Relaxed structures: MgLa3O

In MgLa3O, every La atom was replaced by Y or Lu. Each began in the structure of MgLa3O, and the atoms and the lattice relaxed within its symmetry.

MgLa3O (Pm-3m), relaxed in vdW-DF3-opt2 (Quantum ESPRESSO):
{"group": "Pm-3m", "cell": {"a": 5.088}, "sites": [["La", "3c", 0, 0.5, 0.5], ["Mg", "1a", 0, 0, 0], ["O", "1b", 0.5, 0.5, 0.5]]}

MgLa3O (Pm-3m), relaxed in LAK (VASP):
{"group": "Pm-3m", "cell": {"a": 5.215}, "sites": [["La", "3c", 0, 0.5, 0.5], ["Mg", "1a", 0, 0, 0], ["O", "1b", 0.5, 0.5, 0.5]]}

MgLa3O (Pm-3m), relaxed in HSE06 (our DFT code):
{"group": "Pm-3m", "cell": {"a": 5.127}, "sites": [["La", "3c", 0, 0.5, 0.5], ["Mg", "1a", 0, 0, 0], ["O", "1b", 0.5, 0.5, 0.5]]}

MgY3O (Pm-3m), relaxed in vdW-DF3-opt2 (Quantum ESPRESSO):
{"group": "Pm-3m", "cell": {"a": 4.799}, "sites": [["Mg", "1a", 0, 0, 0], ["O", "1b", 0.5, 0.5, 0.5], ["Y", "3c", 0, 0.5, 0.5]]}

MgY3O (Pm-3m), relaxed in LAK (VASP):
{"group": "Pm-3m", "cell": {"a": 4.888}, "sites": [["Mg", "1a", 0, 0, 0], ["O", "1b", 0.5, 0.5, 0.5], ["Y", "3c", 0, 0.5, 0.5]]}

MgY3O (Pm-3m), relaxed in HSE06 (our DFT code):
{"group": "Pm-3m", "cell": {"a": 4.833}, "sites": [["Mg", "1a", 0, 0, 0], ["O", "1b", 0.5, 0.5, 0.5], ["Y", "3c", 0, 0.5, 0.5]]}

MgLu3O (Pm-3m), relaxed in LAK (VASP):
{"group": "Pm-3m", "cell": {"a": 4.727}, "sites": [["Lu", "3c", 0, 0.5, 0.5], ["Mg", "1a", 0, 0, 0], ["O", "1b", 0.5, 0.5, 0.5]]}

MgLu3O (Pm-3m), relaxed in HSE06 (our DFT code):
{"group": "Pm-3m", "cell": {"a": 4.722}, "sites": [["Lu", "3c", 0, 0.5, 0.5], ["Mg", "1a", 0, 0, 0], ["O", "1b", 0.5, 0.5, 0.5]]}

MgLu3O (Pm-3m), held on the lattice of MgLa3O, relaxed in r2SCAN (our DFT code):
{"group": "Pm-3m", "cell": {"a": 5.124}, "sites": [["Lu", "3c", 0, 0.5, 0.5], ["Mg", "1a", 0, 0, 0], ["O", "1b", 0.5, 0.5, 0.5]]}

MgLu3O (Pm-3m), held on the lattice of MgLa3O, relaxed in PBEsol (our DFT code):
{"group": "Pm-3m", "cell": {"a": 5.045}, "sites": [["Lu", "3c", 0, 0.5, 0.5], ["Mg", "1a", 0, 0, 0], ["O", "1b", 0.5, 0.5, 0.5]]}

MgLu3O (Pm-3m), held on the lattice of MgLa3O, relaxed in LDA (GPAW):
{"group": "Pm-3m", "cell": {"a": 4.999}, "sites": [["Lu", "3c", 0, 0.5, 0.5], ["Mg", "1a", 0, 0, 0], ["O", "1b", 0.5, 0.5, 0.5]]}

MgLu3O (Pm-3m), held on the lattice of MgLa3O, relaxed in LAK (VASP):
{"group": "Pm-3m", "cell": {"a": 5.214}, "sites": [["Lu", "3c", 0, 0.5, 0.5], ["Mg", "1a", 0, 0, 0], ["O", "1b", 0.5, 0.5, 0.5]]}

MgLu3O (Pm-3m), held on the lattice of MgLa3O, relaxed in HSE06 (our DFT code):
{"group": "Pm-3m", "cell": {"a": 5.127}, "sites": [["Lu", "3c", 0, 0.5, 0.5], ["Mg", "1a", 0, 0, 0], ["O", "1b", 0.5, 0.5, 0.5]]}
